Relaxed structures: CeC2

Films of CeC2 with (110) faces were cut to different thicknesses. Each has the bulk's composition, and bare surfaces. The in-plane lattice was held at the bulk's, and all atoms relaxed.

CeC2 (I4/mmm), relaxed in r2SCAN:
{"group": "I4/mmm", "cell": {"a": 3.768, "c": 6.297}, "sites": [["C", "4e", 0, 0, 0.3965], ["Ce", "2a", 0, 0, 0]]}

CeC2 (I4/mmm), relaxed in r2SCAN+D4:
{"group": "I4/mmm", "cell": {"a": 3.756, "c": 6.285}, "sites": [["C", "4e", 0, 0, 0.3962], ["Ce", "2a", 0, 0, 0]]}

The (110) surface of CeC2 (I4/mmm), 7.9 Å film, relaxed in r2SCAN:
9
Lattice="4.1247 0.0191 0 -0.7012 4.0647 0 0 0 18.2412" pbc="T T F"
C 3.631 0.433 6.395
C -0.208 3.651 6.395
Ce 1.712 2.042 6.631
Ce 0 0 9.121
C 2.225 1.611 9.121
C 1.198 2.473 9.121
Ce 1.712 2.042 11.61
C 3.631 0.433 11.846
C -0.208 3.651 11.846

The (110) surface of CeC2 (I4/mmm), 7.9 Å film, relaxed in PBEsol:
9
Lattice="4.0791 0 0 -0.7121 4.0165 0 0 0 18.2412" pbc="T T F"
C 3.582 0.417 6.442
C -0.215 3.6 6.442
Ce 1.684 2.008 6.653
Ce 0 0 9.121
C 2.198 1.577 9.121
C 1.169 2.44 9.121
Ce 1.684 2.008 11.588
C 3.582 0.417 11.799
C -0.215 3.6 11.799

The (110) surface of CeC2 (I4/mmm), 7.9 Å film, relaxed in r2SCAN+D4:
9
Lattice="4.1142 0.0163 0 -0.7022 4.0538 0 0 0 18.2412" pbc="T T F"
C 3.621 0.43 6.389
C -0.209 3.64 6.389
Ce 1.706 2.035 6.63
Ce 0 0 9.121
C 2.22 1.605 9.121
C 1.192 2.466 9.121
Ce 1.706 2.035 11.612
C 3.621 0.43 11.852
C -0.209 3.64 11.852

The (110) surface of CeC2 (I4/mmm), 10.5 Å film, relaxed in r2SCAN:
12
Lattice="4.1247 0.0191 0 -0.7012 4.0647 0 0 0 20.8617" pbc="T T F"
C 3.63 0.434 6.396
C -0.207 3.65 6.396
Ce 1.712 2.042 6.583
C 2.218 1.618 9.086
C 1.205 2.466 9.086
Ce 0 0 9.164
Ce 1.712 2.042 11.698
C 3.618 0.444 11.776
C -0.195 3.64 11.776
Ce 0 0 14.279
C 2.206 1.627 14.466
C 1.217 2.456 14.466

The (110) surface of CeC2 (I4/mmm), 10.5 Å film, relaxed in PBEsol:
12
Lattice="4.0791 0 0 -0.7121 4.0165 0 0 0 20.8617" pbc="T T F"
C 3.581 0.418 6.466
C -0.214 3.599 6.466
Ce 1.684 2.008 6.631
C 2.192 1.582 9.106
C 1.175 2.435 9.106
Ce 0 0 9.179
Ce 1.684 2.008 11.683
C 3.57 0.427 11.756
C -0.203 3.59 11.756
Ce 0 0 14.231
C 2.182 1.591 14.396
C 1.185 2.426 14.396

The (110) surface of CeC2 (I4/mmm), 10.5 Å film, relaxed in r2SCAN+D4:
12
Lattice="4.1142 0.0163 0 -0.7022 4.0538 0 0 0 20.8617" pbc="T T F"
C 3.62 0.431 6.387
C -0.208 3.639 6.387
Ce 1.706 2.035 6.584
C 2.212 1.611 9.087
C 1.2 2.46 9.087
Ce 0 0 9.172
Ce 1.706 2.035 11.69
C 3.608 0.441 11.775
C -0.196 3.629 11.775
Ce 0 0 14.278
C 2.2 1.621 14.475
C 1.212 2.449 14.475

The (110) surface of CeC2 (I4/mmm), 13.1 Å film, relaxed in r2SCAN:
15
Lattice="4.1247 0.0191 0 -0.7012 4.0647 0 0 0 23.4823" pbc="T T F"
C 3.63 0.434 6.364
C -0.206 3.65 6.364
Ce 1.712 2.042 6.555
Ce 0 0 9.118
C 2.217 1.618 9.079
C 1.207 2.465 9.079
C 3.625 0.438 11.741
Ce 1.712 2.042 11.741
C -0.202 3.646 11.741
Ce 0 0 14.364
C 2.217 1.618 14.403
C 1.207 2.465 14.403
Ce 1.712 2.042 16.928
C 3.63 0.434 17.118
C -0.206 3.65 17.118

The (110) surface of CeC2 (I4/mmm), 13.1 Å film, relaxed in PBEsol:
15
Lattice="4.0791 0 0 -0.7121 4.0165 0 0 0 23.4823" pbc="T T F"
C 3.581 0.418 6.455
C -0.213 3.598 6.455
Ce 1.684 2.008 6.627
C 2.191 1.583 9.121
C 1.176 2.434 9.121
Ce 0 0 9.159
C 3.576 0.422 11.741
Ce 1.684 2.008 11.741
C -0.209 3.595 11.741
Ce 0 0 14.323
C 2.191 1.583 14.361
C 1.176 2.434 14.361
Ce 1.684 2.008 16.855
C 3.581 0.418 17.027
C -0.213 3.598 17.027

The (110) surface of CeC2 (I4/mmm), 13.1 Å film, relaxed in r2SCAN+D4:
15
Lattice="4.1142 0.0163 0 -0.7022 4.0538 0 0 0 23.4823" pbc="T T F"
C 3.619 0.431 6.363
C -0.207 3.639 6.363
Ce 1.706 2.035 6.561
Ce 0 0 9.131
C 2.211 1.612 9.085
C 1.201 2.459 9.085
C 3.614 0.435 11.741
Ce 1.706 2.035 11.741
C -0.202 3.635 11.741
Ce 0 0 14.351
C 2.211 1.612 14.398
C 1.201 2.459 14.398
Ce 1.706 2.035 16.921
C 3.619 0.431 17.119
C -0.207 3.639 17.119

The (110) surface of CeC2 (I4/mmm), 15.7 Å film, relaxed in r2SCAN:
18
Lattice="4.1247 0.0191 0 -0.7012 4.0647 0 0 0 26.1029" pbc="T T F"
C 3.63 0.434 6.347
C -0.207 3.65 6.347
Ce 1.712 2.042 6.542
Ce 0 0 9.097
C 2.218 1.617 9.053
C 1.205 2.467 9.053
C 3.626 0.437 11.738
Ce 1.712 2.042 11.693
C -0.202 3.646 11.738
Ce 0 0 14.41
C 2.211 1.624 14.365
C 1.213 2.46 14.365
C 3.618 0.444 17.05
Ce 1.712 2.042 17.006
C -0.195 3.64 17.05
Ce 0 0 19.561
C 2.206 1.627 19.756
C 1.217 2.457 19.756

The (110) surface of CeC2 (I4/mmm), 15.7 Å film, relaxed in PBEsol:
18
Lattice="4.0791 0 0 -0.7121 4.0165 0 0 0 26.1029" pbc="T T F"
C 3.581 0.418 6.46
C -0.214 3.599 6.46
Ce 1.684 2.008 6.632
C 2.192 1.582 9.117
C 1.175 2.435 9.117
Ce 0 0 9.161
Ce 1.684 2.008 11.722
C 3.577 0.421 11.759
C -0.209 3.595 11.759
C 2.186 1.587 14.343
C 1.181 2.43 14.343
Ce 0 0 14.381
Ce 1.684 2.008 16.942
C 3.571 0.426 16.986
C -0.204 3.59 16.986
Ce 0 0 19.471
C 2.182 1.591 19.643
C 1.185 2.426 19.643

The (110) surface of CeC2 (I4/mmm), 15.7 Å film, relaxed in r2SCAN+D4:
18
Lattice="4.1142 0.0163 0 -0.7022 4.0538 0 0 0 26.1029" pbc="T T F"
C 3.62 0.431 6.349
C -0.208 3.639 6.349
Ce 1.706 2.035 6.551
Ce 0 0 9.114
C 2.212 1.61 9.063
C 1.2 2.46 9.063
C 3.615 0.435 11.742
Ce 1.706 2.035 11.699
C -0.203 3.635 11.742
Ce 0 0 14.404
C 2.205 1.617 14.361
C 1.207 2.454 14.361
C 3.608 0.441 17.039
Ce 1.706 2.035 16.989
C -0.196 3.629 17.039
Ce 0 0 19.552
C 2.2 1.621 19.754
C 1.212 2.45 19.754
